Relaxed structures: In2Ga4Sb3As3

One point defect at a time was put into In2Ga4Sb3As3: As-on-Sb antisite (site 2 of 3); Ga interstitial. The perfect cell has 36 atoms. Its lattice was held, and the atoms relaxed.

A neutral As-on-Sb antisite (site 2 of 3) in In2Ga4Sb3As3 (P3m1), 36-atom cell, relaxed in PBE (Quantum ESPRESSO):
{"group": "P31m", "cell": {"a": 7.483, "c": 21.365}, "sites": [["As", "1a", 0, 0, 0.3864], ["As", "1a", 0, 0, 0.6991], ["As", "2b", "1/3", "2/3", 0.3889], ["As", "3c", 0, 0.3298, 0.5404], ["As", "3c", 0, 0.3347, 0.2183], ["Ga", "1a", 0, 0, 0.504], ["Ga", "1a", 0, 0, 0.8175], ["Ga", "2b", "1/3", "2/3", 0.5072], ["Ga", "2b", "1/3", "2/3", 0.8243], ["Ga", "3c", 0, 0.3173, 0.6579], ["Ga", "3c", 0, 0.3308, 0.994], ["In", "1a", 0, 0, 0.176], ["In", "2b", "1/3", "2/3", 0.1738], ["In", "3c", 0, 0.335, 0.3447], ["Sb", "1a", 0, 0, 0.0405], ["Sb", "2b", "1/3", "2/3", 0.0382], ["Sb", "2b", "1/3", "2/3", 0.6994], ["Sb", "3c", 0, 0.3297, 0.8677]]}

A neutral Ga interstitial in In2Ga4Sb3As3 (P3m1), 36-atom cell, relaxed in PBE (Quantum ESPRESSO):
{"group": "P31m", "cell": {"a": 7.483, "c": 21.365}, "sites": [["As", "3c", 0, 0.3328, 0.3881], ["As", "3c", 0, 0.6634, 0.2204], ["As", "3c", 0, 0.6663, 0.5388], ["Ga", "1a", 0, 0, 0.9445], ["Ga", "3c", 0, 0.3244, 0.824], ["Ga", "3c", 0, 0.3331, 0.5055], ["Ga", "3c", 0, 0.6451, 0.9987], ["Ga", "3c", 0, 0.6661, 0.6555], ["In", "3c", 0, 0.3289, 0.1791], ["In", "3c", 0, 0.6661, 0.3462], ["Sb", "3c", 0, 0.3163, 0.0437], ["Sb", "3c", 0, 0.3319, 0.699], ["Sb", "3c", 0, 0.6587, 0.8702]]}
